Relaxed structures: Ir3Si

In Ir3Si, one Ir atom in 24 (13-fold site) was replaced by Sc, Hf or Ta. All runs used one cell of 32 atoms, in which the atoms and the lattice relaxed.

Sc substituting for Ir (13-fold site) in Ir3Si (I4/mcm), 1 in 24, relaxed in r2SCAN:
{"group": "Imm2", "cell": {"a": 7.437, "b": 16.001, "c": 7.459}, "sites": [["Ir", "2a", 0, 0, 0.1824], ["Ir", "2a", 0, 0, 0.8132], ["Ir", "2b", 0, 0.5, 0.83], ["Ir", "4c", 0.1814, 0, 0.4991], ["Ir", "4c", 0.1857, 0.5, 0.5109], ["Ir", "4d", 0, 0.2502, 0.3153], ["Ir", "4d", 0, 0.2531, 0.6812], ["Ir", "8e", 0.1844, 0.2471, 0.9997], ["Ir", "8e", 0.2493, 0.1249, 0.2526], ["Ir", "8e", 0.2493, 0.3747, 0.2451], ["Sc", "2b", 0, 0.5, 0.207], ["Si", "4d", 0, 0.1232, 0.9978], ["Si", "4d", 0, 0.1254, 0.5003], ["Si", "4d", 0, 0.3688, 0.9869], ["Si", "4d", 0, 0.3764, 0.4975]]}

Sc substituting for Ir (13-fold site) in Ir3Si (I4/mcm), 1 in 24, relaxed in PBEsol:
{"group": "Imm2", "cell": {"a": 7.405, "b": 15.977, "c": 7.426}, "sites": [["Ir", "2a", 0, 0, 0.1838], ["Ir", "2a", 0, 0, 0.8128], ["Ir", "2b", 0, 0.5, 0.8281], ["Ir", "4c", 0.1827, 0, 0.4988], ["Ir", "4c", 0.1868, 0.5, 0.5107], ["Ir", "4d", 0, 0.2502, 0.3138], ["Ir", "4d", 0, 0.2526, 0.6825], ["Ir", "8e", 0.1855, 0.2473, 0.9992], ["Ir", "8e", 0.2491, 0.3748, 0.2449], ["Ir", "8e", 0.2495, 0.1249, 0.252], ["Sc", "2b", 0, 0.5, 0.2075], ["Si", "4d", 0, 0.1233, 0.9983], ["Si", "4d", 0, 0.1254, 0.5002], ["Si", "4d", 0, 0.3694, 0.9893], ["Si", "4d", 0, 0.3763, 0.498]]}

Sc substituting for Ir (13-fold site) in Ir3Si (I4/mcm), 1 in 24, relaxed in HSE06:
{"group": "Imm2", "cell": {"a": 7.396, "b": 15.965, "c": 7.417}, "sites": [["Ir", "2a", 0, 0, 0.1822], ["Ir", "2a", 0, 0, 0.811], ["Ir", "2b", 0, 0.5, 0.8288], ["Ir", "4c", 0.1814, 0, 0.4989], ["Ir", "4c", 0.1858, 0.5, 0.5103], ["Ir", "4d", 0, 0.2503, 0.3158], ["Ir", "4d", 0, 0.2529, 0.6806], ["Ir", "8e", 0.1838, 0.2475, 0.0001], ["Ir", "8e", 0.2491, 0.1248, 0.2524], ["Ir", "8e", 0.2499, 0.3747, 0.246], ["Sc", "2b", 0, 0.5, 0.2073], ["Si", "4d", 0, 0.123, 0.9968], ["Si", "4d", 0, 0.1251, 0.5004], ["Si", "4d", 0, 0.3694, 0.9868], ["Si", "4d", 0, 0.3766, 0.4986]]}

Hf substituting for Ir (13-fold site) in Ir3Si (I4/mcm), 1 in 24, relaxed in r2SCAN:
{"group": "Imm2", "cell": {"a": 7.452, "b": 16.003, "c": 7.476}, "sites": [["Hf", "2b", 0, 0.5, 0.2046], ["Ir", "2a", 0, 0, 0.1822], ["Ir", "2a", 0, 0, 0.812], ["Ir", "2b", 0, 0.5, 0.8317], ["Ir", "4c", 0.1808, 0, 0.4989], ["Ir", "4c", 0.1851, 0.5, 0.5127], ["Ir", "4d", 0, 0.2501, 0.3162], ["Ir", "4d", 0, 0.2529, 0.6818], ["Ir", "8e", 0.1849, 0.2463, 0.0004], ["Ir", "8e", 0.2488, 0.3746, 0.2454], ["Ir", "8e", 0.2492, 0.1249, 0.253], ["Si", "4d", 0, 0.1226, 0.9962], ["Si", "4d", 0, 0.1254, 0.5004], ["Si", "4d", 0, 0.3667, 0.9817], ["Si", "4d", 0, 0.376, 0.4992]]}

Hf substituting for Ir (13-fold site) in Ir3Si (I4/mcm), 1 in 24, relaxed in PBEsol:
{"group": "Imm2", "cell": {"a": 7.421, "b": 15.983, "c": 7.441}, "sites": [["Hf", "2b", 0, 0.5, 0.2047], ["Ir", "2a", 0, 0, 0.1836], ["Ir", "2a", 0, 0, 0.8118], ["Ir", "2b", 0, 0.5, 0.8296], ["Ir", "4c", 0.1819, 0, 0.4987], ["Ir", "4c", 0.1862, 0.5, 0.5126], ["Ir", "4d", 0, 0.2502, 0.3147], ["Ir", "4d", 0, 0.2525, 0.683], ["Ir", "8e", 0.186, 0.2465, 0.9999], ["Ir", "8e", 0.2488, 0.3746, 0.2452], ["Ir", "8e", 0.2492, 0.125, 0.2526], ["Si", "4d", 0, 0.1229, 0.9969], ["Si", "4d", 0, 0.1254, 0.5003], ["Si", "4d", 0, 0.3672, 0.9839], ["Si", "4d", 0, 0.3759, 0.4996]]}

Hf substituting for Ir (13-fold site) in Ir3Si (I4/mcm), 1 in 24, relaxed in HSE06:
{"group": "Imm2", "cell": {"a": 7.412, "b": 15.962, "c": 7.436}, "sites": [["Hf", "2a", 0, 0, 0.7952], ["Ir", "2a", 0, 0, 0.1686], ["Ir", "2b", 0, 0.5, 0.1906], ["Ir", "2b", 0, 0.5, 0.8178], ["Ir", "4c", 0.1804, 0.5, 0.5011], ["Ir", "4c", 0.1851, 0, 0.4875], ["Ir", "4d", 0, 0.2471, 0.3187], ["Ir", "4d", 0, 0.2497, 0.6831], ["Ir", "8e", 0.1848, 0.2534, 0.9992], ["Ir", "8e", 0.2492, 0.3752, 0.7472], ["Ir", "8e", 0.2497, 0.1254, 0.7539], ["Si", "4d", 0, 0.1238, 0.4995], ["Si", "4d", 0, 0.1332, 0.0189], ["Si", "4d", 0, 0.3747, 0.4996], ["Si", "4d", 0, 0.3776, 0.0048]]}

Ta substituting for Ir (13-fold site) in Ir3Si (I4/mcm), 1 in 24, relaxed in r2SCAN:
{"group": "Imm2", "cell": {"a": 7.444, "b": 15.976, "c": 7.46}, "sites": [["Ir", "2a", 0, 0, 0.1835], ["Ir", "2a", 0, 0, 0.8127], ["Ir", "2b", 0, 0.5, 0.8337], ["Ir", "4c", 0.1827, 0, 0.5004], ["Ir", "4c", 0.1834, 0.5, 0.5105], ["Ir", "4d", 0, 0.2494, 0.3156], ["Ir", "4d", 0, 0.2514, 0.6814], ["Ir", "8e", 0.1852, 0.2459, 0.9993], ["Ir", "8e", 0.2445, 0.3757, 0.2453], ["Ir", "8e", 0.2495, 0.3752, 0.7527], ["Si", "4d", 0, 0.1224, 0.9975], ["Si", "4d", 0, 0.1247, 0.4998], ["Si", "4d", 0, 0.3667, 0.9852], ["Si", "4d", 0, 0.3754, 0.4989], ["Ta", "2b", 0, 0.5, 0.2017]]}

Ta substituting for Ir (13-fold site) in Ir3Si (I4/mcm), 1 in 24, relaxed in PBEsol:
{"group": "Imm2", "cell": {"a": 7.413, "b": 15.957, "c": 7.426}, "sites": [["Ir", "2a", 0, 0, 0.1847], ["Ir", "2a", 0, 0, 0.8124], ["Ir", "2b", 0, 0.5, 0.831], ["Ir", "4c", 0.1838, 0, 0.5003], ["Ir", "4c", 0.1844, 0.5, 0.5103], ["Ir", "4d", 0, 0.2496, 0.3144], ["Ir", "4d", 0, 0.2512, 0.6827], ["Ir", "8e", 0.1862, 0.2462, 0.9992], ["Ir", "8e", 0.2451, 0.3757, 0.2454], ["Ir", "8e", 0.2497, 0.3751, 0.7524], ["Si", "4d", 0, 0.1227, 0.9978], ["Si", "4d", 0, 0.1247, 0.4999], ["Si", "4d", 0, 0.3672, 0.9865], ["Si", "4d", 0, 0.3754, 0.4994], ["Ta", "2b", 0, 0.5, 0.2011]]}

Ta substituting for Ir (13-fold site) in Ir3Si (I4/mcm), 1 in 24, relaxed in HSE06:
{"group": "Imm2", "cell": {"a": 7.404, "b": 15.931, "c": 7.42}, "sites": [["Ir", "2a", 0, 0, 0.1827], ["Ir", "2a", 0, 0, 0.8105], ["Ir", "2b", 0, 0.5, 0.8343], ["Ir", "4c", 0.1821, 0, 0.5002], ["Ir", "4c", 0.1833, 0.5, 0.5102], ["Ir", "4d", 0, 0.2496, 0.3164], ["Ir", "4d", 0, 0.2516, 0.6815], ["Ir", "8e", 0.1856, 0.2461, 0.9993], ["Ir", "8e", 0.2452, 0.3756, 0.2455], ["Ir", "8e", 0.2495, 0.3752, 0.7525], ["Si", "4d", 0, 0.1225, 0.9965], ["Si", "4d", 0, 0.1248, 0.5], ["Si", "4d", 0, 0.3667, 0.9852], ["Si", "4d", 0, 0.3755, 0.5005], ["Ta", "2b", 0, 0.5, 0.2023]]}
